Relaxed structures: Fe3AlC

In Fe3AlC, every C atom was replaced by H, B or Si. Each began in the structure of Fe3AlC, and the atoms and the lattice relaxed within its symmetry.

Fe3AlB (Pm-3m), spin-polarized, relaxed in PBEsol (VASP):
{"group": "Pm-3m", "cell": {"a": 3.776}, "sites": [["Al", "1a", 0, 0, 0], ["B", "1b", 0.5, 0.5, 0.5], ["Fe", "3c", 0, 0.5, 0.5]]}

Fe3AlB (Pm-3m), held on the lattice of Fe3AlC, spin-polarized, relaxed in PBEsol (VASP):
{"group": "Pm-3m", "cell": {"a": 3.713}, "sites": [["Al", "1a", 0, 0, 0], ["B", "1b", 0.5, 0.5, 0.5], ["Fe", "3c", 0, 0.5, 0.5]]}
